HoCoGa (Pnma)

The starting structure is Materials Project mp-1103576.

VASP relaxed the atoms and the lattice in PBE, with PBE PAW potentials (Co, Ga_d, Ho_3), a 520 eV cutoff, Gaussian smearing of 0.1 eV and 4×6×4 k-points along the computed cell's own vectors. The spins are collinear and spin–orbit coupling is left out, so no moment has an orbital part. An atom's moment is the part within a sphere round it, so the atoms' moments needn't add up to the cell's.

Computing times, on virtual CPUs of a shared Intel Xeon server
Method | k-points | Work | Runs | Total CPU time
PBE (VASP) | 4×6×4 | 1 cell of 12 atoms, relaxed | 6 | 7.7 h
A total includes any relaxation, mostly from another method's geometry, and further runs for band edges, spin states, other properties or references, whose cells and meshes can differ.

The 4f electrons of Ho are frozen in the core, as in Ho³⁺, so no computed moment includes theirs. By Hund's rules the free ion has 10 μB, from spin and orbit together, and a crystal's field can lower that. The PBE formation energy is against the pure elements, each relaxed by the same method, and has no fitted corrections. In a test on known compounds, such values lay typically 0.05 eV per atom from measured enthalpies, and over 0.18 in one case of ten. It doesn't show whether the crystal is stable against other compounds.

The crystal is orthorhombic, Pnma (No. 62), with a = 7.016 Å, b = 4.399 Å, c = 6.844 Å. These and the sites are of the conventional cell, and the computed one has 12 atoms.

Element | Site | Position | Spin moment in PBE, without the 4f electrons of Ho (μB)
Co | 4c | 0.1530, 3/4, 0.0624 | 0.00
Ga | 4c | 0.1960, 1/4, 0.8925 | 0.00
Ho | 4c | 0.0235, 1/4, 0.3035 | 0.00

Net spin moment of the 12-atom cell, without the 4f electrons of Ho: PBE gives 0.00 μB
Formation energy: PBE gives −0.502 eV/atom
Volume: PBE gives 17.60 Å³ per atom

In PBE the state given has no atom with a moment of 0.1 μB or more, and no gap or one of under 0.1 eV. Its spins started with sizes of 2.5 μB on Co. The crystal was first relaxed from a start with parallel spins, and two other patterns of signs were then tried at that geometry. Both ended with much the same moments as the first. An order that wasn't tried may lie lower. The relaxation kept the symmetry of the atoms and their starting spins. Any distortions of under 0.02 Å were then averaged out.